Computed properties of Ca2In6SiGe (Amm2)

This crystal was built from BaGa3Si (I4mm) by making a 1 + 1 superlattice of Si and Ge (110) planes (on the ordered crystal's own axes), then replacing Ba by Ca, then replacing Ga by In.

r2SCAN: meta-GGA DFT (VASP), gave the structure
PBEsol: plane-wave DFT (Quantum ESPRESSO), relaxed for itself
PET-OMat-S: machine-learned potential, relaxed for itself

Computing times, on virtual CPUs of a shared AMD EPYC server
Method | k-points | One run
r2SCAN (VASP) | 6×6×5 | not given
r2SCAN (GPAW) | 6×6×5 | 4.7 min on 8 CPUs
PBEsol (Quantum ESPRESSO) | 6×6×5 | not given
SCAN (VASP) | 6×6×5 | not given
HSE06 (VASP) | 6×6×6 | not given
PET-OMat-S | n/a | under 1 s on 1 CPU
One run is the wall time to compute the 10-atom cell from scratch, at fixed geometry with those k-points, plus any analysis of its bands, orbitals and charges, which differs between methods. HSE06 (VASP) takes its exact exchange from every second k-point along each axis.

A machine-learned potential finds that this structure, once disturbed, distorts and gains at least 38 meV per atom. The density of states is a broadened average over interpolated bands, and can be 20% or more from the value at the Fermi level itself.

The crystal is orthorhombic (Amm2). Its primitive cell in fractional coordinates:
a, b, c = 6.514, 6.514, 6.967 Å; α, β, γ = 90°, 90°, 116.54°
Ge 0.6194 0.3806 0
Si 0.1224 0.8776 0.5
In 0.383 0.617 0
In 0.8898 0.1102 0.5
In 0.9924 0.5086 0.2547
In 0.4914 0.0076 0.7453
In 0.4914 0.0076 0.2547
In 0.9924 0.5086 0.7453
Ca 0.0041 0.9959 0
Ca 0.5014 0.4986 0.5

Formation energy (eV/atom): r2SCAN gives −0.184, PBEsol gives −0.141, PET-OMat-S gives −0.120
Volume per atom (Å³): r2SCAN gives 26.45, PBEsol gives 25.84, PET-OMat-S gives 27.35
Density of states at E_F (states/eV per atom): r2SCAN gives 0.31, PBEsol gives 0.36

It has no band gap in r2SCAN. It has none in HSE06 either. r2SCAN-L in the program VASP has no result, as it failed a test of convergence.

At 0 K, PET-OMat-S finds it unstable, with imaginary vibration at the zone centre (down to 44i cm⁻¹).